Relaxed structures: PuTe

In PuTe, every Te atom was replaced by S or Se. Each began in the structure of PuTe, and the atoms and the lattice relaxed within its symmetry.

PuTe (Pm-3m), spin-polarized, relaxed in PBEsol (VASP):
{"group": "Pm-3m", "cell": {"a": 3.715}, "sites": [["Pu", "1a", 0, 0, 0], ["Te", "1b", 0.5, 0.5, 0.5]]}

PuTe (Pm-3m), spin-polarized, relaxed in BLYP (VASP):
{"group": "Pm-3m", "cell": {"a": 3.939}, "sites": [["Pu", "1a", 0, 0, 0], ["Te", "1b", 0.5, 0.5, 0.5]]}

PuTe (Pm-3m), spin-polarized, relaxed in vdW-DF2 (VASP):
{"group": "Pm-3m", "cell": {"a": 3.986}, "sites": [["Pu", "1a", 0, 0, 0], ["Te", "1b", 0.5, 0.5, 0.5]]}

PuTe (Pm-3m), spin-polarized, relaxed in r2SCAN (VASP):
{"group": "Pm-3m", "cell": {"a": 3.82}, "sites": [["Pu", "1a", 0, 0, 0], ["Te", "1b", 0.5, 0.5, 0.5]]}

PuS (Pm-3m), spin-polarized, relaxed in PBEsol (VASP):
{"group": "Pm-3m", "cell": {"a": 3.36}, "sites": [["Pu", "1a", 0, 0, 0], ["S", "1b", 0.5, 0.5, 0.5]]}

PuS (Pm-3m), spin-polarized, relaxed in vdW-DF2 (VASP):
{"group": "Pm-3m", "cell": {"a": 3.593}, "sites": [["Pu", "1a", 0, 0, 0], ["S", "1b", 0.5, 0.5, 0.5]]}

PuS (Pm-3m), spin-polarized, relaxed in r2SCAN (VASP):
{"group": "Pm-3m", "cell": {"a": 3.459}, "sites": [["Pu", "1a", 0, 0, 0], ["S", "1b", 0.5, 0.5, 0.5]]}

PuSe (Pm-3m), spin-polarized, relaxed in PBEsol (VASP):
{"group": "Pm-3m", "cell": {"a": 3.504}, "sites": [["Pu", "1a", 0, 0, 0], ["Se", "1b", 0.5, 0.5, 0.5]]}

PuSe (Pm-3m), spin-polarized, relaxed in BLYP (VASP):
{"group": "Pm-3m", "cell": {"a": 3.7}, "sites": [["Pu", "1a", 0, 0, 0], ["Se", "1b", 0.5, 0.5, 0.5]]}

PuSe (Pm-3m), spin-polarized, relaxed in vdW-DF2 (VASP):
{"group": "Pm-3m", "cell": {"a": 3.748}, "sites": [["Pu", "1a", 0, 0, 0], ["Se", "1b", 0.5, 0.5, 0.5]]}

PuSe (Pm-3m), spin-polarized, relaxed in r2SCAN (VASP):
{"group": "Pm-3m", "cell": {"a": 3.595}, "sites": [["Pu", "1a", 0, 0, 0], ["Se", "1b", 0.5, 0.5, 0.5]]}
